Computed properties of TiTaNb2 (P4mm)

TiTaNb2 was derived from TiTaMo2 (P4mm; itself made from Ti by substitution) by replacing Mo by Nb.

We optimised the atoms and lattice with plane-wave PBEsol in our DFT code, keeping the symmetry. For comparison we relaxed it with the machine-learned potential MACE-MPA-0.

Computing times, on virtual CPUs of a shared Intel Xeon (Granite Rapids) server
Method | k-points | Work | Runs | Total CPU time
PBEsol (our DFT code) | 11×11×5 | 4 cells of 4 atoms, relaxed, some with phonons, elastic constants, plasma energy and resistivity | 144 | 10 h
r2SCAN (our DFT code) | 11×11×5 | 4 cells of 4 atoms, relaxed, some with plasma energy and resistivity | 30 | 19 h
MACE-MPA-0 | n/a | 4 cells of 4 atoms, relaxed, some with phonons and elastic constants | 120 | 1.3 min
This crystal was computed as one of a series. A total includes any relaxation, mostly from another method's geometry, and further runs for band edges, spin states, other properties or references, whose cells and meshes can differ.

PBEsol: This metal's shear constants change too much with the k-mesh or smearing to give. The plasma energy is the unscreened one, from the bands' slopes on the Fermi surface, which was sampled on a fine grid of its own, and not on the k-mesh. It is not the plasmon's energy, which is shifted by transitions between bands. Among metals that have been measured, Drude fits to optical data mostly come within 10% of such values for simple and noble metals. They are up to about 40% lower for transition metals and their compounds, and lower still for strongly correlated ones. The mean over directions is a root mean square. Spin-orbit coupling can matter with Ta: in tests on metals with 5d elements, it lowered the plasma energy by 5% typically and 17% at most. The product ρλ of resistivity and mean free path follows from the Fermi surface alone, which was sampled on a fine grid of its own, and not on the k-mesh. It assumes one mean free path λ for all electrons, and gives neither ρ nor λ by itself. The smaller it is, the less resistivity a thin film's or wire's surfaces add. As a guide to real films it is rough: among metals that have been measured, fits to resistivity against thickness match it for some, and are larger for most, at times tenfold. The mean over directions is a harmonic one. Spin-orbit coupling can matter with Ta: in tests on W and Pt, it raised ρλ by 10 to 25%.

The crystal is tetragonal (P4mm). Its primitive cell in extended XYZ format, in Å:
4
Lattice="3.2602 0 0 0 3.2602 0 0 0 6.4915" pbc="T T T"
Ti 1.63 1.63 4.861
Nb 0 0 3.231
Nb 1.63 1.63 1.629
Ta 0 0 0.017

Method | Formation energy (eV/atom) | Volume per atom (Å³) | Drude plasma energy (mean over directions), in eV | Resistivity times mean free path, ρλ (mean over directions), in 10⁻¹⁶ Ω m²
PBEsol | 0.034 | 17.25 | 7.03 | 4.80
MACE-MPA-0 | 0.038 | 17.95 | n/a | n/a

It has no band gap in PBEsol, and the states at the Fermi level are mainly Nb d, Ti d and Ta d.

At 0 K, PBEsol in the program GPAW finds no imaginary vibration at the zone centre. In PBEsol it is unstable against its elements.